Relaxed structures: AlVO4

The amount of Ge in AlVO4 was varied, by putting it in place of one Al atom in cells of 48 and 24 atoms. In each cell the atoms and the lattice relaxed.

Ge substituting for Al in AlVO4 (F-43m), 12.5% Ge, spin-polarized, relaxed in r2SCAN (our DFT code):
{"group": "F-43m", "cell": {"a": 15.928}, "sites": [["Al", "4b", 0, 0, 0.5], ["Al", "24g", 0.0004, 0.25, 0.75], ["Ge", "4a", 0, 0, 0], ["O", "16e", 0.0625, 0.0625, 0.0625], ["O", "16e", 0.0634, 0.0634, 0.5634], ["O", "48h", 0.0635, 0.1866, 0.6866], ["O", "48h", 0.0636, 0.1871, 0.1871], ["V", "16e", 0.125, 0.125, 0.625], ["V", "16e", 0.1261, 0.1261, 0.1261]]}

Ge substituting for Al in AlVO4 (F-43m), 12.5% Ge, spin-polarized, relaxed in PBEsol (Quantum ESPRESSO):
{"group": "F-43m", "cell": {"a": 15.972}, "sites": [["Al", "4b", 0, 0, 0.5], ["Al", "24g", 0.0004, 0.25, 0.25], ["Ge", "4a", 0, 0, 0], ["O", "16e", 0.0627, 0.0627, 0.9373], ["O", "16e", 0.0634, 0.0634, 0.4366], ["O", "48h", 0.0635, 0.1865, 0.3135], ["O", "48h", 0.0638, 0.187, 0.813], ["V", "16e", 0.1249, 0.1249, 0.3751], ["V", "16e", 0.126, 0.126, 0.874]]}

Ge substituting for Al in AlVO4 (F-43m), 25% Ge, spin-polarized, relaxed in r2SCAN (our DFT code):
{"group": "P-43m", "cell": {"a": 7.977}, "sites": [["Al", "3c", 0, 0.5, 0.5], ["Ge", "1a", 0, 0, 0], ["O", "4e", 0.125, 0.125, 0.875], ["O", "12i", 0.1273, 0.3742, 0.6258], ["V", "4e", 0.252, 0.252, 0.748]]}

Ge substituting for Al in AlVO4 (F-43m), 25% Ge, spin-polarized, relaxed in PBEsol (Quantum ESPRESSO):
{"group": "P-43m", "cell": {"a": 7.998}, "sites": [["Al", "3c", 0, 0.5, 0.5], ["Ge", "1a", 0, 0, 0], ["O", "4e", 0.1252, 0.1252, 0.8748], ["O", "12i", 0.1276, 0.3739, 0.6261], ["V", "4e", 0.2518, 0.2518, 0.7482]]}
